Relaxed structures: ZnAl

Biaxial strain was applied to ZnAl in the (001) plane. Positive strain is tensile. Indices refer to the conventional cell of the ordered crystal (Cm). On the cubic axes of the simpler crystal in which Al and Zn aren't told apart, (001) is of the type {311}. The atoms and the rest of the lattice relaxed, so that the only stress is the imposed one.

ZnAl (Cm), relaxed in PBE (VASP):
{"group": "Cm", "cell": {"a": 9.375, "b": 2.833, "c": 7.941, "beta": 115.01}, "sites": [["Al", "2a", 0.0002, 0, 0.4967], ["Al", "2a", 0.1671, 0.5, 0.8332], ["Al", "2a", 0.4993, 0.5, 0.0029], ["Zn", "2a", 0.1684, 0.5, 0.3346], ["Zn", "2a", 0.331, 0, 0.1673], ["Zn", "2a", 0.3341, 0, 0.6653]]}

ZnAl (Cm), -1% biaxial strain in the (001) plane, relaxed in PBE (VASP):
{"group": "Cm", "cell": {"a": 9.282, "b": 2.805, "c": 7.977, "beta": 114.29}, "sites": [["Al", "2a", 0.0004, 0, 0.4971], ["Al", "2a", 0.1671, 0.5, 0.8329], ["Al", "2a", 0.4991, 0.5, 0.0029], ["Zn", "2a", 0.1682, 0.5, 0.334], ["Zn", "2a", 0.3309, 0, 0.1674], ["Zn", "2a", 0.3343, 0, 0.6656]]}

ZnAl (Cm), -0.5% biaxial strain in the (001) plane, relaxed in PBE (VASP):
{"group": "Cm", "cell": {"a": 9.329, "b": 2.819, "c": 7.953, "beta": 114.69}, "sites": [["Al", "2a", 0.0003, 0, 0.4969], ["Al", "2a", 0.1671, 0.5, 0.8331], ["Al", "2a", 0.4992, 0.5, 0.0029], ["Zn", "2a", 0.1684, 0.5, 0.3344], ["Zn", "2a", 0.3309, 0, 0.1673], ["Zn", "2a", 0.3342, 0, 0.6654]]}

ZnAl (Cm), +0.5% biaxial strain in the (001) plane, relaxed in PBE (VASP):
{"group": "Cm", "cell": {"a": 9.423, "b": 2.847, "c": 7.945, "beta": 116.11}, "sites": [["Al", "2a", 0.0002, 0, 0.5036], ["Al", "2a", 0.0002, 0, 0.9972], ["Al", "2a", 0.333, 0, 0.1664], ["Zn", "2a", 0.1664, 0.5, 0.3349], ["Zn", "2a", 0.1684, 0.5, 0.8327], ["Zn", "2a", 0.3317, 0, 0.6652]]}

ZnAl (Cm), +1% biaxial strain in the (001) plane, relaxed in PBE (VASP):
{"group": "Cm", "cell": {"a": 9.471, "b": 2.861, "c": 7.938, "beta": 116.73}, "sites": [["Al", "2a", 0, 0, 0.9973], ["Al", "2a", 0.0004, 0, 0.5037], ["Al", "2a", 0.333, 0, 0.1661], ["Zn", "2a", 0.1666, 0.5, 0.335], ["Zn", "2a", 0.1682, 0.5, 0.8328], ["Zn", "2a", 0.3318, 0, 0.6651]]}

ZnAl (Cm), +1% biaxial strain in the (001) plane, other dimensions held, relaxed in PBE (VASP):
{"group": "Cm", "cell": {"a": 9.47, "b": 2.861, "c": 7.955, "beta": 115.25}, "sites": [["Al", "2a", 0.0007, 0, 0.9972], ["Al", "2a", 0.333, 0, 0.1666], ["Al", "2a", 0.4998, 0.5, 0.5034], ["Zn", "2a", 0.166, 0.5, 0.3348], ["Zn", "2a", 0.1689, 0.5, 0.8327], ["Zn", "2a", 0.3315, 0, 0.6653]]}
